Relaxed structures: Zn2Hg3Te5

In Zn2Hg3Te5, every Hg atom was replaced by Be, Mg or Pb. Each began in the structure of Zn2Hg3Te5, and the atoms and the lattice relaxed within its symmetry.

Zn2Hg3Te5 (I-4m2), relaxed in LDA (VASP):
{"group": "I-4m2", "cell": {"a": 4.43, "c": 31.467}, "sites": [["Hg", "2b", 0, 0, 0.5], ["Hg", "4e", 0, 0, 0.3032], ["Te", "2c", 0, 0.5, 0.25], ["Te", "4f", 0, 0.5, 0.0535], ["Te", "4f", 0, 0.5, 0.6432], ["Zn", "4e", 0, 0, 0.0984]]}

Zn2Be3Te5 (I-4m2), relaxed in r2SCAN (our DFT code):
{"group": "I-4m2", "cell": {"a": 4.121, "c": 29.374}, "sites": [["Be", "2b", 0, 0, 0.5], ["Be", "4e", 0, 0, 0.2971], ["Te", "2c", 0, 0.5, 0.25], ["Te", "4f", 0, 0.5, 0.0466], ["Te", "4f", 0, 0.5, 0.6564], ["Zn", "4e", 0, 0, 0.1015]]}

Zn2Be3Te5 (I-4m2), relaxed in PBEsol (our DFT code):
{"group": "I-4m2", "cell": {"a": 4.086, "c": 29.11}, "sites": [["Be", "2b", 0, 0, 0.5], ["Be", "4e", 0, 0, 0.297], ["Te", "2c", 0, 0.5, 0.25], ["Te", "4f", 0, 0.5, 0.0465], ["Te", "4f", 0, 0.5, 0.6567], ["Zn", "4e", 0, 0, 0.1016]]}

Zn2Be3Te5 (I-4m2), relaxed in LDA (VASP):
{"group": "I-4m2", "cell": {"a": 4.057, "c": 28.865}, "sites": [["Be", "2b", 0, 0, 0.5], ["Be", "4e", 0, 0, 0.2971], ["Te", "2c", 0, 0.5, 0.25], ["Te", "4f", 0, 0.5, 0.0466], ["Te", "4f", 0, 0.5, 0.6564], ["Zn", "4e", 0, 0, 0.1015]]}

Zn2Mg3Te5 (I-4m2), relaxed in r2SCAN (our DFT code):
{"group": "I-4m2", "cell": {"a": 4.457, "c": 31.878}, "sites": [["Mg", "2b", 0, 0, 0.5], ["Mg", "4e", 0, 0, 0.3023], ["Te", "2c", 0, 0.5, 0.25], ["Te", "4f", 0, 0.5, 0.0523], ["Te", "4f", 0, 0.5, 0.6453], ["Zn", "4e", 0, 0, 0.0988]]}

Zn2Mg3Te5 (I-4m2), relaxed in PBEsol (our DFT code):
{"group": "I-4m2", "cell": {"a": 4.426, "c": 31.774}, "sites": [["Mg", "2b", 0, 0, 0.5], ["Mg", "4e", 0, 0, 0.3025], ["Te", "2c", 0, 0.5, 0.25], ["Te", "4f", 0, 0.5, 0.0527], ["Te", "4f", 0, 0.5, 0.6448], ["Zn", "4e", 0, 0, 0.0987]]}

Zn2Mg3Te5 (I-4m2), relaxed in LDA (VASP):
{"group": "I-4m2", "cell": {"a": 4.383, "c": 31.518}, "sites": [["Mg", "2a", 0, 0, 0], ["Mg", "4e", 0, 0, 0.1974], ["Te", "2d", 0, 0.5, 0.75], ["Te", "4f", 0, 0.5, 0.1447], ["Te", "4f", 0, 0.5, 0.5527], ["Zn", "4e", 0, 0, 0.4013]]}

Zn2Pb3Te5 (I-4m2), unstable to distortion according to a learned potential, relaxed in r2SCAN (our DFT code):
{"group": "I-4m2", "cell": {"a": 4.578, "c": 37.025}, "sites": [["Pb", "2a", 0, 0, 0], ["Pb", "4e", 0, 0, 0.1928], ["Te", "2d", 0, 0.5, 0.75], ["Te", "4f", 0, 0.5, 0.1348], ["Te", "4f", 0, 0.5, 0.5581], ["Zn", "4e", 0, 0, 0.4037]]}

Zn2Pb3Te5 (I-4m2), unstable to distortion according to a learned potential, relaxed in PBEsol (our DFT code):
{"group": "I-4m2", "cell": {"a": 4.525, "c": 36.731}, "sites": [["Pb", "2a", 0, 0, 0], ["Pb", "4e", 0, 0, 0.1928], ["Te", "2d", 0, 0.5, 0.75], ["Te", "4f", 0, 0.5, 0.1348], ["Te", "4f", 0, 0.5, 0.5581], ["Zn", "4e", 0, 0, 0.4037]]}

Zn2Pb3Te5 (I-4m2), unstable to distortion according to a learned potential, relaxed in LDA (VASP):
{"group": "I-4m2", "cell": {"a": 4.457, "c": 36.764}, "sites": [["Pb", "2b", 0, 0, 0.5], ["Pb", "4e", 0, 0, 0.3072], ["Te", "2c", 0, 0.5, 0.25], ["Te", "4f", 0, 0.5, 0.0582], ["Te", "4f", 0, 0.5, 0.6347], ["Zn", "4e", 0, 0, 0.0963]]}

Zn2Pb3Te5 (I-4m2), held on the lattice of Zn2Hg3Te5, relaxed in r2SCAN (our DFT code):
{"group": "I-4m2", "cell": {"a": 4.504, "c": 32.11}, "sites": [["Pb", "2b", 0, 0, 0.5], ["Pb", "4e", 0, 0, 0.3083], ["Te", "2c", 0, 0.5, 0.25], ["Te", "4f", 0, 0.5, 0.0591], ["Te", "4f", 0, 0.5, 0.6325], ["Zn", "4e", 0, 0, 0.0957]]}

Zn2Pb3Te5 (I-4m2), held on the lattice of Zn2Hg3Te5, relaxed in PBEsol (our DFT code):
{"group": "I-4m2", "cell": {"a": 4.469, "c": 31.762}, "sites": [["Pb", "2a", 0, 0, 0], ["Pb", "4e", 0, 0, 0.1915], ["Te", "2d", 0, 0.5, 0.75], ["Te", "4f", 0, 0.5, 0.1322], ["Te", "4f", 0, 0.5, 0.559], ["Zn", "4e", 0, 0, 0.4044]]}

Zn2Pb3Te5 (I-4m2), held on the lattice of Zn2Hg3Te5, relaxed in LDA (VASP):
{"group": "I-4m2", "cell": {"a": 4.43, "c": 31.466}, "sites": [["Pb", "2b", 0, 0, 0.5], ["Pb", "4e", 0, 0, 0.3088], ["Te", "2c", 0, 0.5, 0.25], ["Te", "4f", 0, 0.5, 0.0593], ["Te", "4f", 0, 0.5, 0.6316], ["Zn", "4e", 0, 0, 0.0955]]}
